Relaxed structures: In4Al2P3As3

In In4Al2P3As3, a fraction x of the As atoms was replaced by Sb. Every composition used one cell of 24 atoms with 6 of these sites, and the atoms and the lattice relaxed.

In4Al2P3As3 (Cm), relaxed in r2SCAN:
{"group": "Cm", "cell": {"a": 7.169, "b": 4.149, "c": 20.331, "beta": 90.08}, "sites": [["Al", "2a", 0.3333, 0, 0.7118], ["Al", "2a", 0.3333, 0, 0.208], ["As", "2a", 0.0001, 0, 0.0002], ["As", "2a", 0.0001, 0, 0.4963], ["As", "2a", 0.1668, 0.5, 0.6749], ["In", "2a", 0.1666, 0.5, 0.0488], ["In", "2a", 0.1666, 0.5, 0.5448], ["In", "2a", 0.4999, 0.5, 0.871], ["In", "2a", 0.4999, 0.5, 0.3671], ["P", "2a", 0.1667, 0.5, 0.1751], ["P", "2a", 0.3334, 0, 0.828], ["P", "2a", 0.3334, 0, 0.3241]]}

In4Al2P3As3 (Cm), relaxed in PBEsol:
{"group": "Cm", "cell": {"a": 7.145, "b": 4.139, "c": 20.244, "beta": 90.12}, "sites": [["Al", "2a", 0.3332, 0, 0.7118], ["Al", "2a", 0.3333, 0, 0.2077], ["As", "2a", 0.0001, 0, 0.0003], ["As", "2a", 0.0001, 0, 0.4961], ["As", "2a", 0.1668, 0.5, 0.6748], ["In", "2a", 0.1666, 0.5, 0.049], ["In", "2a", 0.1666, 0.5, 0.5447], ["In", "2a", 0.4999, 0.5, 0.871], ["In", "2a", 0.4999, 0.5, 0.3668], ["P", "2a", 0.1668, 0.5, 0.1752], ["P", "2a", 0.3334, 0, 0.8283], ["P", "2a", 0.3334, 0, 0.3242]]}

In8Al4P6SbAs5 (Cm), relaxed in PBEsol:
{"group": "Cm", "cell": {"a": 41.389, "b": 4.163, "c": 7.187, "beta": 99.88}, "sites": [["Al", "2a", 0.1045, 0.5, 0.2724], ["Al", "2a", 0.1058, 0, 0.772], ["Al", "2a", 0.3543, 0, 0.0236], ["Al", "2a", 0.355, 0.5, 0.5191], ["As", "2a", 0.0003, 0.5, 0.4994], ["As", "2a", 0.2478, 0, 0.2493], ["As", "2a", 0.2484, 0.5, 0.7468], ["As", "2a", 0.3358, 0.5, 0.1692], ["As", "2a", 0.3373, 0, 0.6703], ["In", "2a", 0.0261, 0, 0.3703], ["In", "2a", 0.0276, 0.5, 0.8486], ["In", "2a", 0.1836, 0, 0.1849], ["In", "2a", 0.1842, 0.5, 0.6832], ["In", "2a", 0.2713, 0.5, 0.1051], ["In", "2a", 0.2725, 0, 0.6057], ["In", "2a", 0.4313, 0.5, 0.9307], ["In", "2a", 0.4355, 0, 0.4368], ["P", "2a", 0.0887, 0, 0.4244], ["P", "2a", 0.0899, 0.5, 0.9214], ["P", "2a", 0.1625, 0.5, 0.3297], ["P", "2a", 0.1636, 0, 0.8298], ["P", "2a", 0.4121, 0, 0.0833], ["P", "2a", 0.413, 0.5, 0.5753], ["Sb", "2a", 0.4991, 0.5, 0.9988]]}

In8Al4P6Sb3As3 (Cm), relaxed in PBEsol:
{"group": "Cm", "cell": {"a": 41.897, "b": 4.217, "c": 7.28, "beta": 99.9}, "sites": [["Al", "2a", 0.1032, 0.5, 0.2726], ["Al", "2a", 0.1041, 0, 0.7685], ["Al", "2a", 0.3579, 0, 0.039], ["Al", "2a", 0.3579, 0.5, 0.5076], ["As", "2a", 0.0017, 0.5, 0.5019], ["As", "2a", 0.2465, 0.5, 0.7506], ["As", "2a", 0.3383, 0.5, 0.1671], ["In", "2a", 0.0256, 0, 0.3685], ["In", "2a", 0.0275, 0.5, 0.8504], ["In", "2a", 0.1788, 0, 0.1778], ["In", "2a", 0.1825, 0.5, 0.6851], ["In", "2a", 0.2699, 0, 0.6155], ["In", "2a", 0.2743, 0.5, 0.0973], ["In", "2a", 0.4322, 0.5, 0.9303], ["In", "2a", 0.4378, 0, 0.4401], ["P", "2a", 0.0876, 0, 0.4225], ["P", "2a", 0.0892, 0.5, 0.9213], ["P", "2a", 0.1604, 0.5, 0.3313], ["P", "2a", 0.1612, 0, 0.8245], ["P", "2a", 0.4149, 0, 0.0884], ["P", "2a", 0.4153, 0.5, 0.5751], ["Sb", "2a", 0.2462, 0, 0.2437], ["Sb", "2a", 0.3375, 0, 0.6726], ["Sb", "2a", 0.4996, 0.5, 0.9983]]}

In8Al4P6Sb5As (Cm), relaxed in PBEsol:
{"group": "Cm", "cell": {"a": 42.501, "b": 4.27, "c": 7.353, "beta": 99.79}, "sites": [["Al", "2a", 0.1417, 0.5, 0.989], ["Al", "2a", 0.1424, 0, 0.4631], ["Al", "2a", 0.3958, 0.5, 0.2296], ["Al", "2a", 0.3968, 0, 0.7297], ["As", "2a", 0.1606, 0.5, 0.3288], ["In", "2a", 0.0656, 0, 0.0653], ["In", "2a", 0.0677, 0.5, 0.5677], ["In", "2a", 0.2236, 0.5, 0.3879], ["In", "2a", 0.2284, 0, 0.8959], ["In", "2a", 0.3207, 0, 0.3227], ["In", "2a", 0.3212, 0.5, 0.8189], ["In", "2a", 0.4713, 0, 0.1397], ["In", "2a", 0.4719, 0.5, 0.6352], ["P", "2a", 0.0854, 0.5, 0.9221], ["P", "2a", 0.0861, 0, 0.4164], ["P", "2a", 0.3394, 0.5, 0.173], ["P", "2a", 0.3405, 0, 0.6739], ["P", "2a", 0.4105, 0, 0.0783], ["P", "2a", 0.411, 0.5, 0.5769], ["Sb", "2a", 0.0006, 0.5, 0.5004], ["Sb", "2a", 0.162, 0, 0.8287], ["Sb", "2a", 0.2536, 0, 0.2605], ["Sb", "2a", 0.2544, 0.5, 0.7474], ["Sb", "2a", 0.4989, 0.5, 0.999]]}

In4Al2P3Sb3 (Cm), relaxed in r2SCAN:
{"group": "Cm", "cell": {"a": 7.447, "b": 4.315, "c": 21.166, "beta": 90.1}, "sites": [["Al", "2a", 0.3332, 0, 0.7198], ["Al", "2a", 0.3334, 0, 0.2073], ["In", "2a", 0.1664, 0.5, 0.5438], ["In", "2a", 0.1665, 0.5, 0.0568], ["In", "2a", 0.4998, 0.5, 0.8694], ["In", "2a", 0.4999, 0.5, 0.3563], ["P", "2a", 0.1668, 0.5, 0.1779], ["P", "2a", 0.3334, 0, 0.8315], ["P", "2a", 0.3334, 0, 0.3188], ["Sb", "2a", 0.0001, 0, 0.4895], ["Sb", "2a", 0.0002, 0, 0.0024], ["Sb", "2a", 0.1668, 0.5, 0.6765]]}

In4Al2P3Sb3 (Cm), relaxed in PBEsol:
{"group": "Cm", "cell": {"a": 7.406, "b": 4.302, "c": 21.059, "beta": 90.16}, "sites": [["Al", "2a", 0.3331, 0, 0.72], ["Al", "2a", 0.3335, 0, 0.2067], ["In", "2a", 0.166, 0.5, 0.5438], ["In", "2a", 0.1662, 0.5, 0.0574], ["In", "2a", 0.4996, 0.5, 0.8692], ["In", "2a", 0.4998, 0.5, 0.3558], ["P", "2a", 0.167, 0.5, 0.1784], ["P", "2a", 0.3334, 0, 0.8321], ["P", "2a", 0.3336, 0, 0.3188], ["Sb", "2a", 0.0002, 0, 0.4891], ["Sb", "2a", 0.0005, 0, 0.0024], ["Sb", "2a", 0.167, 0.5, 0.6765]]}
